Relaxed structures: CsCrS2

Films of CsCrS2 with (11-20) faces were cut to different thicknesses. Each has the bulk's composition, and bare surfaces. The in-plane lattice was held at the bulk's, and all atoms relaxed.

The (11-20) surface of CsCrS2 (R-3m), 3.7 Å film, spin-polarized, relaxed in r2SCAN:
8
Lattice="8.0157 0.0316 0 -1.7498 6.199 0 0 0 14.8371" pbc="T T F"
Cs 4.008 0.016 5.881
S 0.88 1.881 6.49
S 5.386 4.349 6.49
Cr -0.875 3.099 7.363
Cr 0 0 7.474
S 6.261 1.25 8.347
S 0.005 4.981 8.347
Cs 3.133 3.115 8.956

The (11-20) surface of CsCrS2 (R-3m), 3.7 Å film, spin-polarized, relaxed in PBEsol:
8
Lattice="7.8086 -0.0001 0 -1.7288 6.1248 0 0 0 14.8371" pbc="T T F"
Cs 3.904 0 5.932
S 0.841 1.854 6.46
S 5.239 4.27 6.46
Cr -0.864 3.062 7.372
Cr 0 0 7.465
S 6.103 1.208 8.377
S -0.023 4.917 8.377
Cs 3.04 3.062 8.905

The (11-20) surface of CsCrS2 (R-3m), 5.5 Å film, spin-polarized, relaxed in r2SCAN:
12
Lattice="8.0157 0.0316 0 -1.7498 6.199 0 0 0 16.6742" pbc="T T F"
Cs 4.008 0.016 5.745
S 0.672 1.617 6.493
S 5.594 4.613 6.493
Cr -0.875 3.099 7.144
Cr 0 0 8.337
S 6.064 1.465 8.337
Cs 3.133 3.115 8.337
S 0.202 4.765 8.337
Cr -0.875 3.099 9.53
S 0.672 1.617 10.181
S 5.594 4.613 10.181
Cs 4.008 0.016 10.93

The (11-20) surface of CsCrS2 (R-3m), 5.5 Å film, spin-polarized, relaxed in PBEsol:
12
Lattice="7.8086 -0.0001 0 -1.7288 6.1248 0 0 0 16.6742" pbc="T T F"
Cs 3.904 0 5.802
S 0.645 1.58 6.51
S 5.435 4.544 6.51
Cr -0.864 3.062 7.163
Cr 0 0 8.337
S 5.884 1.434 8.337
Cs 3.04 3.062 8.337
S 0.196 4.69 8.337
Cr -0.864 3.062 9.512
S 0.645 1.58 10.164
S 5.435 4.544 10.164
Cs 3.904 0 10.872

The (11-20) surface of CsCrS2 (R-3m), 7.3 Å film, spin-polarized, relaxed in r2SCAN:
16
Lattice="8.0157 0.0316 0 -1.7498 6.199 0 0 0 18.5113" pbc="T T F"
Cs 4.008 0.016 5.737
S 0.722 1.536 6.43
S 5.544 4.695 6.43
Cr -0.875 3.099 6.958
Cs 3.133 3.115 8.139
Cr 0 0 8.21
S 6.194 1.644 8.395
S 0.072 4.587 8.395
S 0.947 1.487 10.116
S 5.319 4.744 10.116
Cr -0.875 3.099 10.301
Cs 4.008 0.016 10.373
Cr 0 0 11.553
S 6.419 1.595 12.081
S -0.153 4.635 12.081
Cs 3.133 3.115 12.775

The (11-20) surface of CsCrS2 (R-3m), 7.3 Å film, spin-polarized, relaxed in PBEsol:
16
Lattice="7.8086 -0.0001 0 -1.7288 6.1248 0 0 0 18.5113" pbc="T T F"
Cs 3.904 0 5.813
S 0.672 1.499 6.472
S 5.408 4.626 6.472
Cr -0.864 3.062 7.004
Cs 3.04 3.062 8.136
Cr 0 0 8.244
S 6.016 1.59 8.415
S 0.064 4.535 8.415
S 0.929 1.473 10.096
S 5.151 4.652 10.096
Cr -0.864 3.062 10.268
Cs 3.904 0 10.375
Cr 0 0 11.507
S 6.272 1.563 12.039
S -0.193 4.562 12.039
Cs 3.04 3.062 12.699
